Crystal record: NbV2SnO8 (Immm)

NbV2SnO8 was modelled from VO2 (P42/mnm) by making a 1 + 1 superlattice of V and Sn (001) planes, then replacing 50% of the Sn by Nb in an ordered pattern.

How was it computed?
We optimised the atoms and lattice with plane-wave r2SCAN in VASP, keeping the symmetry. For comparison we relaxed it with PBEsol (VASP) and the machine-learned potential PET-OMat-S.

Computing times, on virtual CPUs of a shared Intel Xeon server
Method | k-points | One run
r2SCAN (VASP) | 7×7×7 | not given
r2SCAN (GPAW) | 7×7×7 | 2 h on 8 CPUs
PBEsol (VASP) | 7×7×7 | not given
r2SCAN+rVV10 (VASP) | 7×7×7 | not given
HSE06 (VASP) | 4×4×4 | not given
PET-OMat-S | n/a | under 1 s on 1 CPU
One run is the wall time to compute the 12-atom cell from scratch, at fixed geometry with those k-points, plus any analysis of its bands, orbitals and charges, which differs between methods.

A machine-learned potential finds that this structure, once disturbed, distorts and gains at least 11 meV per atom. r2SCAN often misses the gap of magnetic compounds like this one. Bulk NbV2SnO8 was computed with parallel spins. At its relaxed geometry under PBEsol, one antiparallel start ends about 80 meV per magnetic atom higher, and no other order was tried.

Where are the atoms?
data_NbV2SnO8
_symmetry_space_group_name_H-M 'Immm'
_symmetry_Int_Tables_number 71
_cell_length_a 6.193
_cell_length_b 6.498
_cell_length_c 6.552
_cell_angle_alpha 90
_cell_angle_beta 90
_cell_angle_gamma 90
loop_
_atom_site_label
_atom_site_fract_x
_atom_site_fract_y
_atom_site_fract_z
O1 0 0.1882 0.5
O2 0 0.3069 0
O3 0.241 0 0.2023
Nb1 0 0 0
Sn1 0.5 0 0
V1 0.2483 0 0.5

What does the calculation predict?
Method | Formation energy (eV/atom) | Spin moment per atom (μB) | Volume per atom (Å³) | Bulk modulus (GPa)
r2SCAN | −2.520 | 0.25 | 10.99 | n/a
PBEsol | −2.304 | 0.25 | 10.92 | n/a
PET-OMat-S | n/a | n/a | 11.50 | 179

It has no band gap in r2SCAN, and the states at the Fermi level are mainly V d.

What is known of its stability?
At 0 K, PET-OMat-S finds it unstable, with imaginary vibration at the zone centre (down to 901i cm⁻¹).